Computed properties of NbV5Sn2 (P-4m2)

This crystal was modelled from V3Sn (Pm-3n) by replacing 16.7% of the V by Nb in an ordered pattern.

Quantum ESPRESSO relaxed the cell in PBE, with GBRV 1.5 ultrasoft PBE pseudopotentials, cutoffs of 60 Ry for the orbitals and 480 Ry for the density, and Gaussian smearing of 0.1 eV. A copy was also relaxed with the machine-learned potential PET-MAD-S 1.6 and AM05 (VASP).

Computing times, on virtual CPUs of a shared server
Method | k-points | One run
PBE (Quantum ESPRESSO) | 8×8×8 | 3.9 min on 8 CPUs
AM05 (VASP) | 8×8×8 | not given
PET-MAD-S 1.6 | n/a | under 1 s on 1 CPU
One run is the wall time to compute the 8-atom cell from scratch, at fixed geometry with those k-points, plus any analysis of its bands, orbitals and charges, which differs between methods.

The density of states is a broadened average over interpolated bands, and can be 20% or more from the value at the Fermi level itself. The orbitals' densities at the program's own Fermi level add up to more than the PBE density of states. Two such values in three are over 10% too low, and some by half.

The crystal is tetragonal (P-4m2). Its primitive cell in extended XYZ format, in Å:
8
Lattice="5.0644 0 0 0 4.9613 0 0 0 5.0644" pbc="T T T"
Nb 2.532 1.24 0
V 2.532 3.721 0
V 1.206 0.061 2.532
V 3.858 0.061 2.532
V 0 2.419 1.326
V 0 2.419 3.738
Sn 2.532 2.565 2.532
Sn 0 4.877 0

Method | Formation energy (eV/atom) | Volume per atom (Å³) | Bulk modulus (GPa) | Density of states within 0.4 eV of E_F (states/eV per atom)
PBE | −0.063 | 15.91 | n/a | 1.17
PET-MAD-S 1.6 | −0.098 | 15.60 | 152 | n/a
AM05 | −0.112 | 15.40 | n/a | 1.13

It has no band gap in PBE, and the states at the Fermi level are mainly V d.

At 0 K, PET-MAD-S 1.6 finds no imaginary vibration in a supercell of 64 atoms. Its PBE energy of mixing from V3Sn and Nb3Sn in the Pm-3n structure is +21 meV/atom.